Trigonal Zr2TiS6 from first principles

Zr2TiS6 was built from Zr2TiO6 (P-3m1; itself made from ZrO2 by substitution) by replacing O by S.

Method
GPAW relaxed the cell in PBE, with GPAW's PBE PAW data sets, plane waves to 800 eV, Gaussian smearing of 0.1 eV. That geometry also served for r2SCAN (VASP). A copy was also relaxed with the machine-learned potential MACE-MPA-0.

Computing times, on virtual CPUs of a shared server
Method | k-points | One run
PBE (GPAW) | 8×8×3 | 3.1 min on 2 CPUs
r2SCAN (VASP) | 8×8×3 | not given
MACE-MPA-0 | n/a | under 1 s on 1 CPU
One run is the wall time to compute the 9-atom cell from scratch, at fixed geometry with those k-points, plus any analysis of its bands, orbitals and charges, which differs between methods.

The cell's proportions changed by 27% as it relaxed. A machine-learned potential finds that this structure, once disturbed, distorts and gains at least 208 meV per atom. The density of states is a broadened average over interpolated bands, and can be 20% or more from the value at the Fermi level itself. The formation energy's elemental references include the S8 molecule.

Structure
{"space_group": "P-3m1 (No. 164)", "abc_angstrom": [4.673, 4.673, 8.827], "angles": [90, 90, 120], "sites": [["S", "2d", 0.6667, 0.3333, 0.0294], ["S", "2c", 0, 0, 0.2719], ["S", "2d", 0.3333, 0.6667, 0.3833], ["Ti", "1a", 0, 0, 0], ["Zr", "2d", 0.6667, 0.3333, 0.3234]]}

Stability
At 0 K, MACE-MPA-0 finds no imaginary vibration in a supercell of 72 atoms.

Properties
Property | Method and value
Formation energy (eV/atom) | PBE gives −1.177, MACE-MPA-0 gives −1.209
Volume per atom (Å³) | PBE gives 18.55, MACE-MPA-0 gives 17.82
Bulk modulus (GPa) | MACE-MPA-0 gives 92
Density of states at E_F (states/eV per atom) | PBE gives 0.35, r2SCAN gives 0.26

It has no band gap in PBE, and the states at the Fermi level are mainly Ti d, Zr d and S p.